Relaxed structures: CoNiSi4

One point defect at a time was put into CoNiSi4: Ni-on-Si antisite (4-fold site); Co-on-Ni antisite. The perfect cell has 24 atoms. Its lattice was held, and the atoms relaxed.

A neutral Ni-on-Si antisite (4-fold site) in CoNiSi4 (R-3m), 24-atom cell, relaxed in LDA (VASP):
{"group": "R3m", "cell": {"a": 7.503, "c": 18.397}, "sites": [["Co", "3a", 0, 0, 0.0036], ["Co", "9b", 0.1671, 0.3342, 0.3333], ["Ni", "3a", 0, 0, 0.4994], ["Ni", "3a", 0, 0, 0.8753], ["Ni", "9b", 0.1715, 0.343, 0.8326], ["Si", "3a", 0, 0, 0.1235], ["Si", "3a", 0, 0, 0.373], ["Si", "3a", 0, 0, 0.6266], ["Si", "9b", 0.0008, 0.5004, 0.3734], ["Si", "9b", 0.0079, 0.504, 0.6246], ["Si", "9b", 0.1673, 0.3345, 0.2102], ["Si", "9b", 0.1716, 0.3431, 0.4588]]}

A neutral Co-on-Ni antisite in CoNiSi4 (R-3m), 24-atom cell, relaxed in LDA (VASP):
{"group": "R-3m", "cell": {"a": 7.503, "c": 18.397}, "sites": [["Co", "3a", 0, 0, 0], ["Co", "3b", 0, 0, 0.5], ["Co", "9d", 0, 0.5, 0.5], ["Ni", "9e", 0, 0.5, 0], ["Si", "6c", 0, 0, 0.1253], ["Si", "6c", 0, 0, 0.3764], ["Si", "18h", 0.001, 0.5005, 0.8734], ["Si", "18h", 0.0037, 0.5019, 0.6236]]}
